Computed properties of SnGeSeS3 (Pm)

This crystal was built from SnGeSe4 (P2/m; itself made from SnSe2 by substitution) by replacing 75% of the Se by S in an ordered pattern.

Method
GPAW relaxed the cell in PBE+D3(BJ), with GPAW's PBE PAW data sets, plane waves to 550 eV, Gaussian smearing of 0.1 eV, D3(BJ) dispersion. That geometry also served for the hybrid HSE06 (VASP) and r2SCAN+D3(BJ) (VASP).

Computing times, on virtual CPUs of a shared server
Method | k-points | One run
PBE+D3(BJ) (GPAW) | 6×10×6 | 2.6 min on 2 CPUs
r2SCAN+D3(BJ) (VASP) | 6×10×6 | not given
HSE06 (VASP) | 4×6×3 | not given
One run is the wall time to compute the 6-atom cell from scratch, at fixed geometry with those k-points, plus any analysis of its bands, orbitals and charges, which differs between methods.

The HSE06 k-mesh misses a band edge, which was reached by a step of 0.36 eV along the PBE+D3(BJ) bands. The formation energy's elemental references include the S8 molecule. In PBE+D3(BJ), the conduction edge lies off the points of symmetry and was only roughly located, which at times puts the electron mass 10% or more off.

Properties
Property | PBE+D3(BJ) | HSE06 | r2SCAN+D3(BJ)
Band gap (eV) | 0.48 | 1.16 | 0.73
Formation energy (eV/atom) | −0.392 | n/a | n/a
Volume per atom (Å³) | 21.74 | n/a | n/a
Harmonic-mean electron mass (m_e) | 0.467 | n/a | 0.472

In PBE+D3(BJ) the gap is indirect; the valence edge is mainly Se p and S p; the conduction edge is mainly Ge s and S p.

Stability
Its PBE+D3(BJ) energy of mixing from SnGeSe4 and SnGeS4 in the P2/m structure is +4 meV/atom.

Structure
The crystal is monoclinic (Pm). Its primitive cell in JSON:
{"lattice_angstrom": [[5.8474, 0.0, -0.0248], [0.0, 3.5855, 0.0], [-0.0264, 0.0, 6.2209]], "species": ["Ge", "Se", "S", "S", "S", "Sn"], "fractional": [[0.0036, 0.5, 0.5022], [0.7385, 0.0, 0.3453], [0.2519, 0.5, 0.1829], [0.7572, 0.5, 0.8161], [0.2448, 0.0, 0.6553], [0.004, 0.0, 0.9981]]}